Relaxed structures: UCuSb2

Films of UCuSb2 with (101) faces were cut to different thicknesses. Each has the bulk's composition, and bare surfaces. The in-plane lattice was held at the bulk's, and all atoms relaxed.

The (101) surface of UCuSb2 (P4/nmm), 3.9 Å film, spin-polarized, relaxed in PBEsol:
8
Lattice="10.2428 0 0 0 4.2942 0 0 0 16.2626" pbc="T T F"
Sb 8.348 0 6.44
Sb 4.008 0 7.189
Cu 9.552 2.147 7.213
U 6.587 2.147 7.971
U 0.956 0 8.292
Cu 8.234 0 9.049
Sb 3.535 2.147 9.073
Sb 9.437 2.147 9.823

The (101) surface of UCuSb2 (P4/nmm), 7.8 Å film, spin-polarized, relaxed in PBEsol:
16
Lattice="10.2428 0 0 0 4.2942 0 0 0 20.1612" pbc="T T F"
Sb 8.322 0 6.641
Sb 4.058 0 7.012
Cu 9.331 2.147 7.548
U 6.322 2.147 7.985
U 1.057 0 8.254
Sb 3.302 2.147 8.993
Cu 8.441 0 9.3
Sb 10.008 2.147 10.031
Sb 5.977 0 10.13
Cu 7.544 2.147 10.861
Sb 2.44 0 11.168
U 4.685 2.147 11.907
U 9.663 0 12.177
Cu 6.654 0 12.613
Sb 1.685 2.147 13.149
Sb 7.663 2.147 13.52

The (101) surface of UCuSb2 (P4/nmm), 7.8 Å film, spin-polarized, relaxed in r2SCAN:
16
Lattice="10.7864 0 0 0 4.3205 0 0 0 20.1612" pbc="T T F"
Sb 8.823 0 6.553
Sb 4.058 0 6.927
Cu 9.511 2.16 7.707
U 6.561 2.16 7.819
U 1.042 0 8.248
Sb 3.464 2.16 8.867
Cu 8.854 0 9.259
Sb 6.388 0 10.084
Sb 10.445 2.16 10.077
Cu 7.979 2.16 10.902
Sb 2.583 0 11.294
U 5.005 2.16 11.913
U 10.272 0 12.342
Cu 7.323 0 12.454
Sb 1.989 2.16 13.234
Sb 8.01 2.16 13.608
